Monoclinic NbW2S3TeSe2 from first principles

NbW2S3TeSe2 was modelled from NbW2S3Te3 (Cm; itself made from WS2 by substitution) by replacing 66.7% of the Te by Se in an ordered pattern.

Structure relaxed by r2SCAN+D3(BJ) in our DFT code. Also run on that structure: the hybrid HSE06+D3(BJ) (our DFT code) and the hybrid HSEsol (our DFT code). Relaxed separately: rVV10 (our DFT code).

Computing times, on virtual CPUs of a shared AMD EPYC server
Method | k-points | One run
r2SCAN+D3(BJ) (our DFT code) | 10×10×10 | 2.7 min on 4 CPUs
r2SCAN+D3(BJ) (VASP) | 10×10×10 | not given
rVV10 (our DFT code) | 10×10×10 | 4 min on 2 CPUs
HSE06+D3(BJ) (our DFT code) | 10×10×10 | 3.1 min on 16 CPUs
HSEsol (our DFT code) | 10×10×10 | 4.7 min on 16 CPUs
One run is the wall time to compute the 9-atom cell from scratch, at fixed geometry with those k-points, plus any analysis of its bands, orbitals and charges, which differs between methods.

The formation energy's elemental references include the S8 molecule. HSE06+D3(BJ) tends to make a metal's bands too wide and its moments too large, so a GGA is often nearer to measurement. HSEsol tends to make a metal's bands too wide and its moments too large, so a GGA is often nearer to measurement. HSEsol is HSE06's screened hybrid on PBEsol in place of PBE. The density of states is a broadened average over interpolated bands, and can be 20% or more from the value at the Fermi level itself.

The crystal is monoclinic (Cm). Its primitive cell in fractional coordinates:
a, b, c = 3.335, 6.724, 8.823 Å; α, β, γ = 78.62°, 100.89°, 104.36°
S 0.8912 0.2495 0.5329
S 0.6812 0.7748 0.5876
S 0.5476 0.2439 0.8513
Nb 0.9974 0.0079 0.987
Se 0.2258 0.2568 0.1948
Se 0.3236 0.7408 0.9065
Te 0.9918 0.7214 0.2622
W 0.6799 0.0123 0.3475
W 0.3362 0.0109 0.6615

Property | Method and value
Formation energy (eV/atom) | r2SCAN+D3(BJ) gives −0.819, rVV10 gives −0.691
Volume per atom (Å³) | r2SCAN+D3(BJ) gives 20.65, rVV10 gives 21.46
Density of states within 0.4 eV of E_F (states/eV per atom) | r2SCAN+D3(BJ) gives 0.30, HSE06+D3(BJ) gives 0.23, rVV10 gives 0.35, HSEsol gives 0.23

It has no band gap in r2SCAN+D3(BJ), and the states at the Fermi level are mainly Nb d and W d. It has none in HSE06+D3(BJ) or HSEsol either.